Computed properties of Ti3TaO (Pm-3m)

This crystal was built from Ti3TaN (Pm-3m) by replacing N by O.

How was it computed?
Structure relaxed by r2SCAN in our DFT code. Relaxed separately: the hybrid HSE06 (our DFT code), PBEsol (our DFT code) and LDA+U (VASP; U = 4.2 eV on Ti d).

Computing times, on virtual CPUs of a shared Intel Xeon server
Method | k-points | One run
r2SCAN (our DFT code) | 9×9×9 | 38 s on 1 CPU
r2SCAN (VASP) | 9×9×9 | not given
PBEsol (our DFT code) | 9×9×9 | 24 s on 1 CPU
LDA+U (VASP) | 9×9×9 | not given
MS2 (GPAW) | 9×9×9 | not given
HSE06 (our DFT code) | 7×7×7 | 52 s on 2 CPUs
RPA@r2SCAN (VASP) | n/a | not given
PBEsol+DMFT (w2dynamics) | 16×16×16 | not given
One run is the wall time to compute the 5-atom cell from scratch, at fixed geometry with those k-points, plus any analysis of its bands, orbitals and charges, which differs between methods. The RPA's time for a cell covers about twenty starts of its program, on the primitive cell and several k-meshes, which count as one run. DMFT's k-points and times are for primitive cells, which can have fewer atoms, and one run covers its bands and all the iterations of its loop.

HSE06 tends to make a metal's bands too wide and its moments too large, so a GGA is often nearer to measurement. The density of states is a broadened average over interpolated bands, and can be 20% or more from the value at the Fermi level itself.

Where are the atoms?
The crystal is cubic (Pm-3m). Its primitive cell in JSON:
{"lattice_angstrom": [[4.1596, 0.0, 0.0], [0.0, 4.1596, 0.0], [0.0, 0.0, 4.1596]], "species": ["O", "Ti", "Ti", "Ti", "Ta"], "fractional": [[0.5, 0.5, 0.5], [0.0, 0.5, 0.5], [0.5, 0.0, 0.5], [0.5, 0.5, 0.0], [0.0, 0.0, 0.0]]}

What does the calculation predict?
Property | r2SCAN | HSE06 | PBEsol | LDA+U
Formation energy (eV/atom) | −1.163 | −1.128 | −1.135 | n/a
Volume per atom (Å³) | 14.39 | 14.27 | 14.03 | 14.37
Bulk modulus (GPa) | n/a | 190 | 183 | n/a
Density of states at E_F (states/eV per atom) | 0.54 | 0.32 | 0.80 | 0.47
Shear modulus (GPa) | n/a | 95 | 70 | n/a
Debye temperature from elasticity (K) | n/a | 474 | 409 | n/a

It has no band gap in r2SCAN, and the states at the Fermi level are mainly Ti d. It has none in HSE06 either. Dynamical mean-field theory (PBEsol+DMFT in w2dynamics; U = 4.6 eV and J = 0.57 eV on Ti d; a static U of 8 eV on O p) describes the paramagnet at 600 K. Such results depend on U and J, and some true Mott insulators stay metals. The paramagnet is a Fermi liquid. It has a mass enhancement of 1.2 and no large unscreened d moment.

What is known of its stability?
At 0 K, r2SCAN finds no imaginary vibration at the zone centre, though the machine-learned potential MACE-MPA-0 finds it unstable, with imaginary vibration at the zone centre (down to 35i cm⁻¹). The RPA's numerical error is about 5 meV per atom in a crystal with a clear gap and 15 in one without, or at times three times that, so it doesn't resolve smaller differences. In RPA@r2SCAN (VASP), at the r2SCAN geometry, this crystal's formation energy from the elements is −1.102 eV/atom.